Relaxed structures: ScAu5

The outermost plane of Au on both faces of a (010) film of ScAu5 was replaced by Ni, Cu or Pt. The film has 24 atoms in its cell. They relaxed, at the in-plane lattice that an earlier step gave it.

A (010) film of ScAu5, about 8 Å thick, relaxed in PBEsol:
24
Lattice="5.8118 0.0015 0 -2.7278 8.7889 0 0 0 19.1008" pbc="T T F"
Au 4.375 1.396 6.55
Au 1.443 1.489 6.536
Au 1.542 4.395 6.542
Au 1.641 7.301 6.536
Au -1.291 7.394 6.55
Sc -1.364 4.394 6.563
Sc 0 0 8.497
Au 0.032 2.949 8.541
Au 3 2.952 8.527
Au 0.084 5.839 8.527
Au 3.052 5.841 8.541
Au 2.906 0.001 8.587
Au 1.542 4.395 10.514
Au 1.448 1.444 10.574
Au 4.415 1.447 10.56
Sc -1.364 4.394 10.603
Au -1.331 7.344 10.56
Au 1.636 7.346 10.574
Sc 0 0 12.537
Au 2.906 0.001 12.559
Au 3.005 2.907 12.565
Au 0.073 3 12.551
Au 3.011 5.791 12.551
Au 0.079 5.884 12.565

A (010) film of ScAu5, about 8 Å thick, relaxed in r2SCAN:
24
Lattice="5.8118 0.0015 0 -2.7278 8.7889 0 0 0 19.1008" pbc="T T F"
Au 1.542 4.395 6.448
Au 4.362 1.422 6.458
Au 1.433 1.5 6.466
Sc -1.364 4.394 6.506
Au 1.651 7.29 6.466
Au -1.278 7.368 6.458
Sc 0 0 8.455
Au 2.906 0.001 8.54
Au 0.029 2.953 8.529
Au 2.995 2.965 8.522
Au 0.089 5.825 8.522
Au 3.055 5.837 8.529
Au 1.453 1.431 10.579
Au 4.418 1.443 10.571
Sc -1.364 4.394 10.645
Au 1.542 4.395 10.561
Au -1.334 7.347 10.571
Au 1.631 7.36 10.579
Sc 0 0 12.595
Au 3.015 2.896 12.635
Au 0.086 2.974 12.642
Au 2.998 5.817 12.642
Au 0.069 5.894 12.635
Au 2.906 0.001 12.652

A (010) film of ScAu5, about 8 Å thick, with Ni for the outermost Au, spin-polarized, relaxed in PBEsol:
24
Lattice="5.8118 0.0015 0 -2.7278 8.7889 0 0 0 19.0296" pbc="T T F"
Sc -1.364 4.394 6.691
Ni 1.196 1.108 6.879
Ni 1.888 7.682 6.879
Ni 4.589 1.275 7.009
Ni 1.542 4.395 6.97
Ni -1.505 7.515 7.009
Au 2.938 2.747 8.206
Au 0.146 6.043 8.206
Au 0.13 2.886 8.451
Au 2.954 5.904 8.451
Au 2.906 0.001 8.566
Sc 0 0 8.773
Sc -1.364 4.394 10.257
Au 1.542 4.395 10.463
Au 4.318 1.51 10.579
Au -1.234 7.281 10.579
Au 1.51 1.649 10.823
Au 1.574 7.142 10.823
Ni -0.141 3.12 12.021
Ni 3.225 5.67 12.021
Ni 2.906 0.001 12.059
Ni 3.252 3.288 12.151
Ni -0.168 5.502 12.151
Sc 0 0 12.339

A (010) film of ScAu5, about 8 Å thick, with Ni for the outermost Au, spin-polarized, relaxed in r2SCAN (doubtful):
24
Lattice="5.8118 0.0015 0 -2.7278 8.7889 0 0 0 19.0296" pbc="T T F"
Sc -1.364 4.394 6.598
Ni 1.214 1.153 6.782
Ni 1.87 7.637 6.782
Ni 4.721 1.163 6.867
Ni 1.542 4.395 6.949
Ni -1.637 7.627 6.867
Au 3.003 2.691 8.041
Au 0.081 6.099 8.041
Au 0.139 2.894 8.44
Au 2.945 5.897 8.44
Au 2.906 0.001 8.519
Sc 0 0 8.816
Sc -1.364 4.394 10.213
Au 1.542 4.395 10.511
Au 4.309 1.502 10.59
Au -1.225 7.288 10.59
Au 1.445 1.705 10.988
Au 1.639 7.086 10.988
Ni 2.906 0.001 12.081
Ni -0.273 3.233 12.162
Ni 3.234 3.243 12.247
Ni -0.15 5.548 12.247
Ni 3.357 5.558 12.162
Sc 0 0 12.432

A (010) film of ScAu5, about 8 Å thick, with Cu for the outermost Au, relaxed in PBEsol:
24
Lattice="5.8118 0.0015 0 -2.7278 8.7889 0 0 0 19.0296" pbc="T T F"
Sc -1.364 4.394 6.653
Cu 1.317 1.231 6.826
Cu 1.767 7.559 6.826
Cu 4.584 1.226 6.866
Cu 1.542 4.395 6.895
Cu -1.5 7.565 6.866
Au 2.971 2.788 8.248
Au 0.113 6.003 8.248
Au 0.093 2.891 8.418
Au 2.991 5.9 8.418
Au 2.906 0.001 8.577
Sc 0 0 8.819
Sc -1.364 4.394 10.21
Au 1.542 4.395 10.453
Au 4.355 1.505 10.612
Au -1.271 7.285 10.612
Au 1.477 1.608 10.782
Au 1.607 7.182 10.782
Cu 2.906 0.001 12.135
Cu -0.136 3.17 12.164
Cu 3.131 3.165 12.204
Cu -0.047 5.626 12.204
Cu 3.22 5.62 12.164
Sc 0 0 12.377

A (010) film of ScAu5, about 8 Å thick, with Cu for the outermost Au, relaxed in r2SCAN:
24
Lattice="5.8118 0.0015 0 -2.7278 8.7889 0 0 0 19.0296" pbc="T T F"
Sc -1.364 4.394 6.576
Cu 1.306 1.238 6.77
Cu 4.616 1.212 6.816
Cu 1.542 4.395 6.802
Cu -1.532 7.578 6.816
Cu 1.778 7.552 6.77
Au 2.979 2.788 8.181
Au 0.105 6.002 8.181
Au 0.106 2.908 8.387
Au 2.978 5.882 8.387
Au 2.906 0.001 8.519
Sc 0 0 8.83
Sc -1.364 4.394 10.2
Au 1.542 4.395 10.511
Au 4.342 1.487 10.643
Au -1.258 7.303 10.643
Au 1.469 1.608 10.848
Au 1.615 7.182 10.848
Cu 2.906 0.001 12.227
Cu -0.168 3.184 12.213
Cu 3.252 5.607 12.213
Cu 3.142 3.158 12.259
Cu -0.058 5.633 12.259
Sc 0 0 12.454

A (010) film of ScAu5, about 8 Å thick, with Pt for the outermost Au, relaxed in PBEsol:
24
Lattice="5.8118 0.0015 0 -2.7278 8.7889 0 0 0 19.0296" pbc="T T F"
Sc -1.364 4.394 6.503
Pt 1.485 1.681 6.629
Pt 4.362 1.667 6.632
Pt -1.278 7.124 6.632
Pt 1.599 7.109 6.629
Pt 1.542 4.395 6.69
Sc 0 0 8.108
Au 2.906 0.001 8.347
Au 0.033 2.999 8.596
Au 2.993 3.013 8.627
Au 0.091 5.777 8.627
Au 3.051 5.791 8.596
Au 1.455 1.382 10.403
Au 4.415 1.397 10.433
Au -1.331 7.394 10.433
Au 1.629 7.408 10.403
Au 1.542 4.395 10.682
Sc -1.364 4.394 10.921
Pt 2.906 0.001 12.339
Pt 0.086 2.729 12.397
Pt 2.963 2.715 12.401
Pt 0.121 6.076 12.401
Pt 2.998 6.061 12.397
Sc 0 0 12.527

A (010) film of ScAu5, about 8 Å thick, with Pt for the outermost Au, relaxed in r2SCAN:
24
Lattice="5.8118 0.0015 0 -2.7278 8.7889 0 0 0 19.0296" pbc="T T F"
Sc -1.364 4.394 6.438
Pt 1.482 1.694 6.561
Pt 4.354 1.694 6.556
Pt 1.542 4.395 6.636
Pt -1.27 7.097 6.556
Pt 1.602 7.096 6.561
Sc 0 0 8.038
Au 2.906 0.001 8.3
Au 0.027 2.999 8.582
Au 2.991 3.015 8.619
Au 0.093 5.776 8.619
Au 3.057 5.792 8.582
Au 1.457 1.381 10.411
Au 4.421 1.397 10.448
Au -1.337 7.393 10.448
Au 1.627 7.409 10.411
Au 1.542 4.395 10.73
Sc -1.364 4.394 10.991
Pt 2.906 0.001 12.394
Pt 0.094 2.702 12.474
Pt 2.966 2.701 12.469
Pt 0.118 6.089 12.469
Pt 2.99 6.088 12.474
Sc 0 0 12.591
